Relaxed structures: Ga2S3

Shear strain was applied to Ga2S3 between [100] and [010]. The strain is the decrease of the right angle between them, in hundredths of a radian. Only the atoms relaxed in the strained cells.

Ga2S3 (Cc), +2.25% shear strain between [100] and [010], relaxed in PBE (GPAW):
10
Lattice="5.6894 -3.2181 0 5.7633 3.3469 0 -3.6892 -0.0415 6.1229" pbc="T T T"
S 5.614 -2.634 0.119
Ga 7.727 0.527 2.325
Ga 3.866 0.669 2.267
S 1.946 -0.542 2.978
S 5.745 -0.522 3.04
S 3.85 2.723 3.163
Ga 2.011 -0.627 5.33
Ga 5.878 -0.352 5.394
S 0.1 0.585 6.036
S 3.859 0.629 6.096

Ga2S3 (Cc), +4.5% shear strain between [100] and [010], relaxed in PBE (GPAW):
10
Lattice="5.6525 -3.1537 0 5.8002 3.4113 0 -3.6892 -0.083 6.1229" pbc="T T T"
S 5.575 -2.578 0.128
Ga 7.729 0.624 2.321
Ga 3.871 0.7 2.265
S 1.947 -0.511 2.979
S 5.765 -0.457 3.043
S 3.887 2.756 3.156
Ga 2.007 -0.616 5.331
Ga 5.875 -0.275 5.398
S 0.1 0.598 6.035
S 3.839 0.672 6.093

Ga2S3 (Cc), +6.75% shear strain between [100] and [010], relaxed in PBE (GPAW):
10
Lattice="5.6155 -3.0893 0 5.8372 3.4757 0 -3.6892 -0.1245 6.1229" pbc="T T T"
S 5.532 -2.519 0.139
Ga 3.876 0.731 2.263
Ga 7.731 0.72 2.316
S 1.95 -0.481 2.98
S 5.786 -0.391 3.046
S 3.923 2.786 3.151
Ga 2.003 -0.605 5.331
Ga 5.873 -0.197 5.4
S 0.102 0.611 6.033
S 3.82 0.714 6.091
